Ga2Al2P3Cl3 (C2)

The starting structure is that of Al2S3 (R-3c), with S replaced by equal parts of P and Cl and half of the Al replaced by Ga in one ordered arrangement.

Method
VASP relaxed the cell in PBEsol, with PBE PAW potentials (Al, P, Cl, Ga_d), a 450 eV cutoff, Gaussian smearing of 0.02 eV. That geometry also served for the hybrid HSE06@PBE (GPAW). A copy was also relaxed with the machine-learned potential PET-OMat-S.

Computing times, on virtual CPUs of a shared server
Method | k-points | One run
PBEsol (VASP) | 5×5×4 | not given
HSE06@PBE (GPAW) | 3×3×3 | 2.6 min on 2 CPUs
PET-OMat-S | n/a | under 1 s on 1 CPU
One run is the wall time to compute the 10-atom cell from scratch, at fixed geometry with those k-points, plus any analysis of its bands, orbitals and charges, which differs between methods.

The HSE06@PBE k-mesh misses a band edge, which was reached by a step of 0.09 eV along the PBEsol bands. The formation energy's elemental references include orthorhombic P. In PBEsol, the valence edge lies off the points of symmetry and was only roughly located, which at times puts the hole mass 10% or more off.

Structure
The crystal is monoclinic (C2). Its primitive cell in POSCAR format:
Ga2Al2P3Cl3
1.0
5.6571 -3.0714 0.515
5.6571 3.0714 0.515
-3.235 0 5.4299
Al P Cl Ga
2 3 3 2
Direct
0.0971 0.6281 0.6725
0.3719 0.9029 0.3275
0.737 0.5619 0.5181
0.4381 0.263 0.4819
0.978 0.022 0
0.0964 0.9036 0.5
0.2541 0.4091 0.9642
0.5909 0.7459 0.0358
0.6675 0.231 0.2273
0.769 0.3325 0.7727

Stability
At 0 K, PBEsol finds no imaginary vibration at the zone centre.

Properties
Band gap (eV): PBEsol gives 1.08, HSE06@PBE gives 1.89
Formation energy (eV/atom): PBEsol gives −0.583, PET-OMat-S gives −0.630
Volume per atom (Å³): PBEsol gives 19.89, PET-OMat-S gives 20.76
Bulk modulus (GPa): PBEsol gives 62, PET-OMat-S gives 54
Harmonic-mean electron mass (m_e): PBEsol gives 0.169
Harmonic-mean hole mass (m_e): PBEsol gives 0.54

In PBEsol the gap is indirect; the valence edge is mainly P p; the conduction edge is mainly Ga s, P s and Al s.